Relaxed structures: MgPSe3

Sheets with different numbers of (0001) layers were taken from layered MgPSe3, stacked as in the bulk. Each sheet stands free in vacuum, and its atoms and in-plane lattice relaxed.

MgPSe3 (R-3), relaxed in HSE06+D3 (VASP):
{"group": "R-3", "cell": {"a": 6.372, "c": 20.643}, "sites": [["Mg", "6c", 0, 0, 0.1676], ["P", "6c", 0, 0, 0.4466], ["Se", "18f", 0.0026, 0.6637, 0.2494]]}

MgPSe3 (R-3), relaxed in rVV10 (our DFT code):
{"group": "R-3", "cell": {"a": 6.478, "c": 20.162}, "sites": [["Mg", "6c", 0, 0, 0.1689], ["P", "6c", 0, 0, 0.444], ["Se", "18f", 0.0022, 0.3401, 0.7468]]}

A sheet of MgPSe3 (R-3), 1 layer, relaxed in HSE06+D3 (VASP):
10
Lattice="6.3785 0 0 -3.1893 5.524 0 0 0 16.4881" pbc="T T F"
Se 1.049 1.866 6.532
Se -2.098 3.683 6.532
Se 1.049 5.499 6.532
P 0 3.683 7.142
Mg 0 0 8.244
Mg 3.189 1.841 8.244
P 0 3.683 9.346
Se -1.049 1.866 9.956
Se 2.098 3.683 9.956
Se -1.049 5.499 9.956

A sheet of MgPSe3 (R-3), 1 layer, relaxed in rVV10 (our DFT code):
10
Lattice="6.4681 0 0 -3.2341 5.6016 0 0 0 16.4881" pbc="T T F"
Se 1.074 1.874 6.499
Se -2.148 3.734 6.499
Se 1.074 5.595 6.499
P 0 3.734 7.115
Mg 0 0 8.244
Mg 3.234 1.867 8.244
P 0 3.734 9.373
Se -1.074 1.874 9.989
Se 2.148 3.734 9.989
Se -1.074 5.595 9.989

A sheet of MgPSe3 (R-3), 1 layer, relaxed in r2SCAN+D3(BJ) (our DFT code):
10
Lattice="6.3872 0 0 -3.1936 5.5314 0 0 0 16.4881" pbc="T T F"
Se 1.053 1.864 6.53
Se -2.106 3.688 6.53
Se 1.053 5.512 6.53
P 0 3.688 7.135
Mg 0 0 8.244
Mg 3.194 1.844 8.244
P 0 3.688 9.353
Se -1.053 1.864 9.958
Se 2.106 3.688 9.958
Se -1.053 5.512 9.958

A sheet of MgPSe3 (R-3), 2 layers, relaxed in HSE06+D3 (VASP):
20
Lattice="6.3752 0 0 -3.1876 5.5211 0 0 0 23.2084" pbc="T T F"
Se 1.044 1.861 6.434
Se -2.097 3.686 6.434
Se 1.054 5.494 6.434
P 0 3.681 7.042
Mg 3.188 1.84 8.138
Mg 0 0 8.155
P 0 3.681 9.247
Se -1.057 1.868 9.855
Se 2.098 3.672 9.855
Se -1.041 5.502 9.855
Se 4.277 0.009 13.354
Se 1.057 1.812 13.354
Se 4.229 3.7 13.354
P 0 0 13.962
Mg 3.188 1.84 15.071
Mg 0 3.681 15.054
P 0 0 16.166
Se -1.044 1.819 16.775
Se 2.134 3.707 16.775
Se -1.09 5.515 16.775

A sheet of MgPSe3 (R-3), 2 layers, relaxed in rVV10 (our DFT code):
20
Lattice="6.4723 0 0 -3.2362 5.6052 0 0 0 23.2084" pbc="T T F"
Se 1.059 1.867 6.491
Se -2.149 3.754 6.491
Se 1.09 5.589 6.491
P 0 3.737 7.105
Mg 3.236 1.868 8.21
Mg 0 0 8.259
P 0 3.737 9.364
Se 2.182 0.006 9.981
Se 5.376 1.887 9.981
Se 2.151 3.712 9.981
Se 4.322 0.024 13.228
Se 1.096 1.85 13.228
Se 4.29 3.731 13.228
P 0 0 13.845
Mg 0 3.737 14.949
Mg 3.236 1.868 14.998
P 0 0 16.104
Se -1.059 1.87 16.717
Se 2.146 3.753 16.717
Se -1.087 5.588 16.717

A sheet of MgPSe3 (R-3), 2 layers, relaxed in r2SCAN+D3(BJ) (our DFT code):
20
Lattice="6.3839 0 0 -3.1919 5.5286 0 0 0 23.2084" pbc="T T F"
Se 1.046 1.858 6.52
Se -2.106 3.693 6.52
Se 1.06 5.506 6.52
P 0 3.686 7.124
Mg 0 0 8.244
Mg 3.192 1.843 8.222
P 0 3.686 9.343
Se -1.065 1.867 9.946
Se 2.107 3.673 9.946
Se -1.043 5.517 9.946
Se 4.277 0.013 13.263
Se 1.065 1.819 13.263
Se 4.235 3.697 13.263
P 0 0 13.866
Mg 3.192 1.843 14.986
Mg 0 3.686 14.964
P 0 0 16.084
Se -1.046 1.828 16.688
Se 2.132 3.709 16.688
Se -1.086 5.521 16.688

A sheet of MgPSe3 (R-3), 3 layers, relaxed in HSE06+D3 (VASP):
30
Lattice="6.376 0 0 -3.188 5.5218 0 0 0 29.9288" pbc="T T F"
Se 1.04 1.86 6.47
Se -2.097 3.691 6.47
Se 1.058 5.493 6.47
P 0 3.681 7.075
Mg 0 0 8.196
Mg 3.188 1.841 8.167
P 0 3.681 9.277
Se -1.061 1.873 9.885
Se 2.097 3.666 9.885
Se -1.036 5.504 9.885
Se 4.278 0.026 13.261
Se 1.071 1.803 13.261
Se 4.214 3.692 13.261
P 0 0 13.865
Mg 0 3.681 14.933
Mg 3.188 1.841 14.996
P 0 0 16.064
Se -1.026 1.83 16.667
Se 2.117 3.718 16.667
Se -1.09 5.496 16.667
Se 4.224 0.017 20.044
Se 1.091 1.855 20.044
Se 4.249 3.649 20.044
P 3.188 1.841 20.652
Mg 0 0 21.733
Mg 0 3.681 21.762
P 3.188 1.841 22.853
Se 2.13 0.029 23.459
Se 5.285 1.83 23.459
Se 2.148 3.662 23.459

A sheet of MgPSe3 (R-3), 3 layers, relaxed in rVV10 (our DFT code):
30
Lattice="6.4743 0 0 -3.2372 5.6069 0 0 0 29.9288" pbc="T T F"
Se 1.059 1.867 6.506
Se -2.15 3.756 6.506
Se 1.09 5.591 6.506
P 0 3.738 7.119
Mg 3.237 1.869 8.224
Mg 0 0 8.274
P 0 3.738 9.378
Se 2.183 0.006 9.995
Se 5.377 1.888 9.995
Se 2.151 3.713 9.995
Se 4.322 0.04 13.221
Se 1.111 1.843 13.221
Se 4.278 3.723 13.221
P 0 0 13.835
Mg 0 3.738 14.917
Mg 3.237 1.869 15.012
P 0 0 16.094
Se -1.041 1.884 16.708
Se 2.126 3.764 16.708
Se -1.085 5.567 16.708
Se 1.086 1.894 19.934
Se -2.14 3.719 19.934
Se 1.054 5.601 19.934
P 3.237 1.869 20.551
Mg 0 0 21.654
Mg 0 3.738 21.705
P 3.237 1.869 22.81
Se 2.147 0.016 23.423
Se 5.387 1.851 23.423
Se 2.178 3.74 23.423

A sheet of MgPSe3 (R-3), 3 layers, relaxed in r2SCAN+D3(BJ) (our DFT code):
30
Lattice="6.3824 0 0 -3.1912 5.5273 0 0 0 29.9288" pbc="T T F"
Se 1.045 1.856 6.54
Se -2.106 3.694 6.54
Se 1.061 5.504 6.54
P 0 3.685 7.143
Mg 3.191 1.842 8.24
Mg 0 0 8.266
P 0 3.685 9.362
Se -1.066 1.867 9.965
Se 2.107 3.671 9.965
Se -1.041 5.517 9.965
Se 4.275 0.024 13.255
Se 1.074 1.814 13.255
Se 4.225 3.69 13.255
P 0 0 13.855
Mg 0 3.685 14.937
Mg 3.191 1.842 14.991
P 0 0 16.074
Se -1.033 1.837 16.674
Se 2.117 3.714 16.674
Se -1.084 5.504 16.674
Se 4.232 0.01 19.964
Se 1.084 1.857 19.964
Se 4.257 3.66 19.964
P 3.191 1.842 20.567
Mg 0 0 21.663
Mg 0 3.685 21.689
P 3.191 1.842 22.785
Se 2.13 0.023 23.389
Se 5.297 1.833 23.389
Se 2.146 3.671 23.389
